Relaxed structures: PdO2

In PdO2, every Pd atom was replaced by Mo, W or Pt. Each began in the structure of PdO2, and the atoms and the lattice relaxed within its symmetry.

PdO2 (P42/mnm), unstable to distortion according to a learned potential, relaxed in PBEsol (GPAW):
{"group": "P4_2/mnm", "cell": {"a": 4.51, "c": 3.165}, "sites": [["O", "4f", 0.1914, 0.8086, 0.5], ["Pd", "2a", 0, 0, 0]]}

PtO2 (P42/mnm), unstable to distortion according to a learned potential, relaxed in PBEsol (GPAW) (doubtful):
{"group": "P4_2/mnm", "cell": {"a": 4.511, "c": 3.196}, "sites": [["O", "4f", 0.1905, 0.8095, 0.5], ["Pt", "2a", 0, 0, 0]]}
